Relaxed structures: Pt8In2As

In Pt8In2As, every As atom was replaced by P, Sb or Bi. Each began in the structure of Pt8In2As, and the atoms and the lattice relaxed within its symmetry.

Pt8In2As (P4/mmm), relaxed in PBE (VASP):
{"group": "P4/mmm", "cell": {"a": 4.041, "c": 11.286}, "sites": [["As", "1b", 0, 0, 0.5], ["In", "2h", 0.5, 0.5, 0.1805], ["Pt", "2f", 0, 0.5, 0], ["Pt", "2g", 0, 0, 0.1796], ["Pt", "4i", 0, 0.5, 0.3626]]}
